Relaxed structures: LaCuOS

Films of LaCuOS with (100) faces were cut to different thicknesses. Each has the bulk's composition, and bare surfaces. The in-plane lattice was held at the bulk's, and all atoms relaxed.

The (100) surface of LaCuOS (P4/nmm), 3.9 Å film, relaxed in r2SCAN (VASP):
8
Lattice="3.9768 0 0 0 8.5299 0 0 0 14.968" pbc="T T F"
S 0 3.249 6.147
O 1.988 8.012 6.6
Cu 1.988 4.237 6.707
La 0 7.072 7.251
La 1.988 1.458 7.717
Cu 0 4.293 8.261
O 0 0.518 8.368
S 1.988 5.281 8.821

The (100) surface of LaCuOS (P4/nmm), 3.9 Å film, relaxed in PBEsol (VASP):
8
Lattice="3.936 0 0 0 8.3811 0 0 0 14.968" pbc="T T F"
S 0 3.202 6.137
O 1.968 7.876 6.598
Cu 1.968 4.186 6.705
La 0 6.931 7.242
La 1.968 1.45 7.726
Cu 0 4.195 8.263
O 0 0.505 8.37
S 1.968 5.179 8.831

The (100) surface of LaCuOS (P4/nmm), 5.9 Å film, relaxed in r2SCAN (VASP):
12
Lattice="3.9768 0 0 0 8.5299 0 0 0 16.936" pbc="T T F"
S 0 3.314 6.317
O 1.988 8.308 6.439
La 0 7.236 6.573
Cu 1.988 4.183 6.93
O 0 0.052 8.468
La 1.988 1.216 8.468
Cu 0 3.795 8.468
S 1.988 5.914 8.468
Cu 1.988 4.183 10.006
La 0 7.236 10.363
O 1.988 8.308 10.497
S 0 3.314 10.619

The (100) surface of LaCuOS (P4/nmm), 5.9 Å film, relaxed in PBEsol (VASP):
12
Lattice="3.936 0 0 0 8.3811 0 0 0 16.936" pbc="T T F"
S 0 3.236 6.327
O 1.968 8.167 6.456
La 0 7.086 6.589
Cu 1.968 4.116 6.924
O 0 0.037 8.468
La 1.968 1.208 8.468
Cu 0 3.795 8.468
S 1.968 5.813 8.468
Cu 1.968 4.116 10.012
La 0 7.086 10.347
O 1.968 8.167 10.48
S 0 3.236 10.609

The (100) surface of LaCuOS (P4/nmm), 7.9 Å film, relaxed in r2SCAN (VASP):
16
Lattice="3.9768 0 0 0 8.5299 0 0 0 18.904" pbc="T T F"
O 1.988 8.109 6.378
S 0 3.204 6.469
La 0 7.037 6.644
Cu 1.988 4.092 6.997
La 1.988 1.148 8.224
O 0 8.467 8.411
Cu 0 4.171 8.598
S 1.988 5.803 8.587
S 0 2.727 10.317
Cu 1.988 4.359 10.306
O 1.988 0.063 10.493
La 0 7.382 10.68
Cu 0 4.438 11.907
La 1.988 1.493 12.26
S 1.988 5.326 12.435
O 0 0.421 12.526

The (100) surface of LaCuOS (P4/nmm), 7.9 Å film, relaxed in PBEsol (VASP):
16
Lattice="3.936 0 0 0 8.3811 0 0 0 18.904" pbc="T T F"
O 1.968 7.967 6.4
S 0 3.178 6.486
La 0 6.886 6.666
Cu 1.968 4.053 7.033
La 1.968 1.14 8.237
O 0 8.305 8.422
Cu 0 4.152 8.617
S 1.968 5.733 8.625
S 0 2.648 10.279
Cu 1.968 4.229 10.287
O 1.968 0.076 10.482
La 0 7.241 10.667
Cu 0 4.328 11.871
La 1.968 1.495 12.238
S 1.968 5.203 12.418
O 0 0.414 12.504
